Computed properties of Sr2ZnO2ClBr (I4mm)

The starting structure is a calculated one from the Open Quantum Materials Database.

We optimised the atoms and lattice with plane-wave r2SCAN in our DFT code, keeping the symmetry. We then ran the hybrid HSE06 (VASP) on the result. For comparison we relaxed it with PBEsol (our DFT code).

Computing times, on virtual CPUs of a shared AMD EPYC server
Method | k-points | One run
r2SCAN (our DFT code) | 6×6×6 | 39 s on 1 CPU
PBEsol (our DFT code) | 6×6×6 | 22 s on 1 CPU
r2SCAN+D3(BJ) (our DFT code) | 6×6×6 | 24 s on 1 CPU
MS1 (VASP) | 6×6×6 | not given
DD-PBE0 (our DFT code) | 3×3×3 | 35 s on 1 CPU
HSE06 (VASP) | 4×4×4 | not given
RPA@r2SCAN (VASP) | n/a | not given
One run is the wall time to compute the 7-atom cell from scratch, at fixed geometry with those k-points, plus any analysis of its bands, orbitals and charges, which differs between methods. One run of DD-PBE0 (our DFT code) leaves out the run for its permittivity. Semilocal runs correct the energies, forces and stresses of HSE06 (VASP) for a coarse k-mesh, and a single run's time leaves them out. The RPA's time for a cell covers about twenty starts of its program, on the primitive cell and several k-meshes, which count as one run.

The formation energy's elemental references include the Br2 molecule. The HSE06 k-mesh is coarse, which can put its gap about 0.05 eV off.

Property | r2SCAN | HSE06 | PBEsol
Band gap (eV) | 2.26 | 3.22 | 1.66
Formation energy (eV/atom) | −2.495 | n/a | −2.291
Volume per atom (Å³) | 19.15 | n/a | 18.58
Mean static permittivity | 10.7 | n/a | 11.8
Bulk modulus (GPa) | n/a | n/a | 51

In r2SCAN the gap is indirect; the valence edge is mainly O p and Zn d. The hybrid DD-PBE0 in our DFT code disagrees on the band gap, giving 4.23 eV.

At 0 K, r2SCAN finds no imaginary vibration at the zone centre, though the machine-learned potential MACE-MPA-0 finds it unstable, with imaginary vibration in a supercell of 28 atoms (down to 66i cm⁻¹). The RPA's numerical error is about 5 meV per atom in a crystal with a clear gap and 15 in one without, or at times three times that, so it doesn't resolve smaller differences. In RPA@r2SCAN (VASP), at the r2SCAN geometry, this crystal's formation energy from the elements is −2.533 eV/atom.

The crystal is tetragonal (I4mm). Its primitive cell in JSON:
{"lattice_angstrom": [[0.0, -4.0723, 0.0], [-4.0723, 0.0, 0.0], [2.0362, -2.0362, -8.0843]], "species": ["O", "O", "Cl", "Zn", "Br", "Sr", "Sr"], "fractional": [[0.5995, 0.9005, 0.801], [0.0995, 0.4005, 0.801], [0.7693, 0.2307, 0.4614], [0.6019, 0.3981, 0.7963], [0.4141, 0.5859, 0.1717], [0.0006, 0.9994, 0.9988], [0.2023, 0.7977, 0.5955]]}